Relaxed structures: MoSeTe

In MoSeTe, one Te atom in 8 was replaced by P, Sb or Bi. All runs used one cell of 24 atoms, in which the atoms and the lattice relaxed.

P substituting for Te in MoSeTe (P-6m2), 1 in 8, relaxed in PBE+D3(BJ) (VASP):
{"group": "P3m1", "cell": {"a": 6.732, "c": 13.069}, "sites": [["Mo", "1a", 0, 0, 0.4992], ["Mo", "1b", "1/3", "2/3", 0.0051], ["Mo", "3d", 0.3211, 0.1606, 0.0059], ["Mo", "3d", 0.5002, 0.0004, 0.4973], ["P", "1a", 0, 0, 0.1185], ["Se", "1b", "1/3", "2/3", 0.3725], ["Se", "1b", "1/3", "2/3", 0.6236], ["Se", "3d", 0.3299, 0.1649, 0.3719], ["Se", "3d", 0.3349, 0.1674, 0.6239], ["Te", "1a", 0, 0, 0.8555], ["Te", "3d", 0.0003, 0.5001, 0.8628], ["Te", "3d", 0.5012, 0.0024, 0.1467]]}

Sb substituting for Te in MoSeTe (P-6m2), 1 in 8, relaxed in PBE+D3(BJ) (VASP):
{"group": "P3m1", "cell": {"a": 6.707, "c": 13.316}, "sites": [["Mo", "1a", 0, 0, 0.4998], ["Mo", "1b", "1/3", "2/3", 0], ["Mo", "3d", 0, 0.5, 0.5001], ["Mo", "3d", 0.3298, 0.1649, 0.9989], ["Sb", "1a", 0, 0, 0.1497], ["Se", "1b", "1/3", "2/3", 0.376], ["Se", "1b", "1/3", "2/3", 0.6239], ["Se", "3d", 0.3332, 0.1666, 0.6238], ["Se", "3d", 0.3335, 0.1667, 0.3759], ["Te", "1a", 0, 0, 0.8569], ["Te", "3d", 0.5003, 0.0005, 0.1413], ["Te", "3d", 0.5004, 0.0008, 0.8578]]}

Bi substituting for Te in MoSeTe (P-6m2), 1 in 8, relaxed in PBE+D3(BJ) (VASP):
{"group": "P3m1", "cell": {"a": 6.722, "c": 13.36}, "sites": [["Bi", "1a", 0, 0, 0.1566], ["Mo", "1a", 0, 0, 0.5005], ["Mo", "1b", "1/3", "2/3", 0.9985], ["Mo", "3d", 0.0003, 0.5002, 0.5008], ["Mo", "3d", 0.3309, 0.1655, 0.9971], ["Se", "1b", "1/3", "2/3", 0.377], ["Se", "1b", "1/3", "2/3", 0.6242], ["Se", "3d", 0.3331, 0.1666, 0.624], ["Se", "3d", 0.3342, 0.1671, 0.3774], ["Te", "1a", 0, 0, 0.8568], ["Te", "3d", 0.5002, 0.0003, 0.1391], ["Te", "3d", 0.5005, 0.001, 0.8571]]}
